Relaxed structures: CaTiN2

Films of CaTiN2 with (100) faces were cut to different thicknesses. Each has the bulk's composition, and bare surfaces. The in-plane lattice was held at the bulk's, and all atoms relaxed.

CaTiN2 (Pmmn), relaxed in HSE06:
{"group": "Pmmn", "origin": 2, "cell": {"a": 3.659, "b": 3.867, "c": 7.525}, "sites": [["Ca", "2a", 0.25, 0.25, 0.8501], ["N", "2a", 0.25, 0.25, 0.1652], ["N", "2b", 0.25, 0.75, 0.4811], ["Ti", "2a", 0.25, 0.25, 0.4074]]}

CaTiN2 (Pmmn), relaxed in r2SCAN+rVV10:
{"group": "Pmmn", "origin": 2, "cell": {"a": 3.602, "b": 3.913, "c": 7.511}, "sites": [["Ca", "2a", 0.25, 0.25, 0.8491], ["N", "2a", 0.25, 0.25, 0.1634], ["N", "2b", 0.25, 0.75, 0.4715], ["Ti", "2a", 0.25, 0.25, 0.4073]]}

The (100) surface of CaTiN2 (Pmmn), 3.6 Å film, relaxed in HSE06:
8
Lattice="3.8864 0 0 0 7.525 0 0 0 14.7927" pbc="T T F"
N 1.943 3.607 6.445
Ca 0 6.477 6.62
Ti 0 2.988 6.674
N 0 1.221 6.985
N 1.943 6.304 7.807
Ti 1.943 4.537 8.119
Ca 1.943 1.048 8.173
N 0 3.918 8.348

The (100) surface of CaTiN2 (Pmmn), 3.6 Å film, relaxed in PBEsol:
8
Lattice="3.9031 0 0 0 7.4814 0 0 0 14.7927" pbc="T T F"
N 1.952 3.558 6.456
Ca 0 6.428 6.634
Ti 0 2.974 6.671
N 0 1.201 7.008
N 1.952 6.281 7.785
Ti 1.952 4.507 8.122
Ca 1.952 1.054 8.158
N 0 3.924 8.337

The (100) surface of CaTiN2 (Pmmn), 3.6 Å film, relaxed in r2SCAN:
8
Lattice="3.9042 0 0 0 7.531 0 0 0 14.7927" pbc="T T F"
N 1.952 3.611 6.441
Ca 0 6.474 6.622
Ti 0 2.992 6.664
N 0 1.215 6.983
N 1.952 6.316 7.809
Ti 1.952 4.539 8.128
Ca 1.952 1.057 8.171
N 0 3.92 8.352

The (100) surface of CaTiN2 (Pmmn), 3.6 Å film, relaxed in r2SCAN+rVV10:
8
Lattice="3.9138 0 0 0 7.5087 0 0 0 14.7927" pbc="T T F"
N 1.957 3.595 6.444
Ca 0 6.448 6.627
Ti 0 2.985 6.662
N 0 1.21 6.983
N 1.957 6.299 7.809
Ti 1.957 4.524 8.131
Ca 1.957 1.061 8.165
N 0 3.913 8.348

The (100) surface of CaTiN2 (Pmmn), 5.4 Å film, relaxed in HSE06:
12
Lattice="3.8864 0 0 0 7.525 0 0 0 16.5853" pbc="T T F"
N 1.943 3.694 6.385
Ti 0 2.976 6.475
N 0 1.223 6.701
Ca 0 6.469 6.688
Ca 1.943 1.211 8.293
N 0 3.746 8.293
Ti 1.943 4.376 8.293
N 1.943 6.265 8.293
N 0 1.223 9.884
Ca 0 6.469 9.897
Ti 0 2.976 10.11
N 1.943 3.694 10.2

The (100) surface of CaTiN2 (Pmmn), 5.4 Å film, relaxed in PBEsol:
12
Lattice="3.9031 0 0 0 7.4814 0 0 0 16.5853" pbc="T T F"
N 1.952 3.652 6.393
Ti 0 2.971 6.478
N 0 1.206 6.736
Ca 0 6.434 6.711
Ca 1.952 1.218 8.293
N 0 3.736 8.293
Ti 1.952 4.345 8.293
N 1.952 6.242 8.293
N 0 1.206 9.85
Ca 0 6.434 9.874
Ti 0 2.971 10.107
N 1.952 3.652 10.192

The (100) surface of CaTiN2 (Pmmn), 5.4 Å film, relaxed in r2SCAN:
12
Lattice="3.9042 0 0 0 7.531 0 0 0 16.5853" pbc="T T F"
N 1.952 3.697 6.376
Ti 0 2.983 6.467
N 0 1.216 6.711
Ca 0 6.473 6.687
Ca 1.952 1.212 8.293
N 0 3.75 8.293
Ti 1.952 4.38 8.293
N 1.952 6.277 8.293
N 0 1.216 9.874
Ca 0 6.473 9.899
Ti 0 2.983 10.118
N 1.952 3.697 10.209

The (100) surface of CaTiN2 (Pmmn), 5.4 Å film, relaxed in r2SCAN+rVV10:
12
Lattice="3.9138 0 0 0 7.5087 0 0 0 16.5853" pbc="T T F"
N 1.957 3.681 6.381
Ti 0 2.976 6.471
N 0 1.212 6.72
Ca 0 6.447 6.692
Ca 1.957 1.211 8.293
N 0 3.753 8.293
Ti 1.957 4.369 8.293
N 1.957 6.262 8.293
N 0 1.212 9.865
Ca 0 6.447 9.894
Ti 0 2.976 10.114
N 1.957 3.681 10.204

The (100) surface of CaTiN2 (Pmmn), 7.2 Å film, relaxed in HSE06:
16
Lattice="3.8864 0 0 0 7.525 0 0 0 18.378" pbc="T T F"
N 1.943 3.604 6.362
Ti 0 2.952 6.519
Ca 0 6.45 6.7
N 0 1.211 6.842
N 1.943 6.26 8.097
Ti 1.943 4.415 8.176
Ca 1.943 1.15 8.256
N 0 3.858 8.257
N 1.943 3.667 10.121
Ca 0 6.375 10.122
Ti 0 3.11 10.202
N 0 1.265 10.281
N 1.943 6.314 11.536
Ca 1.943 1.075 11.678
Ti 1.943 4.573 11.859
N 0 3.921 12.016

The (100) surface of CaTiN2 (Pmmn), 7.2 Å film, relaxed in PBEsol:
16
Lattice="3.9031 0 0 0 7.4814 0 0 0 18.378" pbc="T T F"
N 1.952 3.546 6.388
Ti 0 2.937 6.541
Ca 0 6.402 6.738
N 0 1.189 6.9
N 1.952 6.236 8.096
Ti 1.952 4.383 8.189
Ca 1.952 1.145 8.265
N 0 3.875 8.262
N 1.952 3.607 10.116
Ca 0 6.336 10.113
Ti 0 3.098 10.189
N 0 1.245 10.282
N 1.952 6.292 11.478
Ca 1.952 1.08 11.64
Ti 1.952 4.544 11.837
N 0 3.936 11.99

The (100) surface of CaTiN2 (Pmmn), 7.2 Å film, relaxed in r2SCAN:
16
Lattice="3.9042 0 0 0 7.531 0 0 0 18.378" pbc="T T F"
N 1.952 3.605 6.354
Ti 0 2.958 6.512
Ca 0 6.451 6.702
N 0 1.206 6.855
N 1.952 6.274 8.099
Ti 1.952 4.42 8.177
Ca 1.952 1.152 8.257
N 0 3.874 8.253
N 1.952 3.657 10.125
Ca 0 6.379 10.121
Ti 0 3.111 10.201
N 0 1.257 10.279
N 1.952 6.325 11.523
Ca 1.952 1.08 11.676
Ti 1.952 4.573 11.866
N 0 3.926 12.024

The (100) surface of CaTiN2 (Pmmn), 7.2 Å film, relaxed in r2SCAN+rVV10:
16
Lattice="3.9138 0 0 0 7.5087 0 0 0 18.378" pbc="T T F"
N 1.957 3.59 6.368
Ti 0 2.954 6.523
Ca 0 6.43 6.715
N 0 1.205 6.874
N 1.957 6.262 8.108
Ti 1.957 4.41 8.184
Ca 1.957 1.153 8.268
N 0 3.886 8.259
N 1.957 3.623 10.119
Ca 0 6.356 10.11
Ti 0 3.099 10.194
N 0 1.246 10.27
N 1.957 6.303 11.504
Ca 1.957 1.079 11.663
Ti 1.957 4.555 11.855
N 0 3.918 12.01

The (100) surface of CaTiN2 (Pmmn), 9.0 Å film, relaxed in HSE06:
20
Lattice="3.8864 0 0 0 7.525 0 0 0 20.1707" pbc="T T F"
N 1.943 3.658 6.329
Ti 0 2.971 6.463
Ca 0 6.466 6.72
N 0 1.231 6.77
N 0 3.867 8.214
Ti 1.943 4.411 8.175
N 1.943 6.269 8.198
Ca 1.943 1.173 8.277
N 0 1.248 10.085
Ti 0 3.061 10.085
N 1.943 3.628 10.085
Ca 0 6.394 10.085
Ca 1.943 1.173 11.894
N 0 3.867 11.956
Ti 1.943 4.411 11.996
N 1.943 6.269 11.973
N 0 1.231 13.401
Ca 0 6.466 13.451
Ti 0 2.971 13.708
N 1.943 3.658 13.842

The (100) surface of CaTiN2 (Pmmn), 9.0 Å film, relaxed in PBEsol:
20
Lattice="3.9031 0 0 0 7.4814 0 0 0 20.1707" pbc="T T F"
N 1.952 3.605 6.361
Ti 0 2.961 6.491
N 0 1.213 6.832
Ca 0 6.424 6.77
N 0 3.884 8.229
Ti 1.952 4.381 8.196
N 1.952 6.248 8.219
Ca 1.952 1.176 8.299
N 0 1.229 10.085
Ti 0 3.054 10.085
N 1.952 3.569 10.085
Ca 0 6.359 10.085
Ca 1.952 1.176 11.872
N 0 3.884 11.942
Ti 1.952 4.381 11.974
N 1.952 6.248 11.951
N 0 1.213 13.338
Ca 0 6.424 13.4
Ti 0 2.961 13.68
N 1.952 3.605 13.81

The (100) surface of CaTiN2 (Pmmn), 9.0 Å film, relaxed in r2SCAN:
20
Lattice="3.9042 0 0 0 7.531 0 0 0 20.1707" pbc="T T F"
N 1.952 3.658 6.319
Ti 0 2.976 6.455
Ca 0 6.467 6.721
N 0 1.224 6.783
N 0 3.881 8.21
Ti 1.952 4.415 8.175
N 1.952 6.282 8.203
Ca 1.952 1.175 8.278
N 0 1.24 10.085
Ti 0 3.066 10.085
N 1.952 3.619 10.085
Ca 0 6.4 10.085
Ca 1.952 1.175 11.892
N 0 3.881 11.96
Ti 1.952 4.415 11.996
N 1.952 6.282 11.967
N 0 1.224 13.387
Ca 0 6.467 13.449
Ti 0 2.976 13.716
N 1.952 3.658 13.852

The (100) surface of CaTiN2 (Pmmn), 9.0 Å film, relaxed in r2SCAN+rVV10:
20
Lattice="3.9138 0 0 0 7.5087 0 0 0 20.1707" pbc="T T F"
N 1.957 3.642 6.338
Ti 0 2.97 6.471
Ca 0 6.443 6.742
N 0 1.222 6.806
N 0 3.889 8.221
Ti 1.957 4.402 8.188
N 1.957 6.267 8.219
Ca 1.957 1.174 8.294
N 0 1.231 10.085
Ti 0 3.055 10.085
N 1.957 3.583 10.085
Ca 0 6.375 10.085
Ca 1.957 1.174 11.877
N 0 3.889 11.949
Ti 1.957 4.402 11.983
N 1.957 6.267 11.951
N 0 1.222 13.364
Ca 0 6.443 13.429
Ti 0 2.97 13.699
N 1.957 3.642 13.833
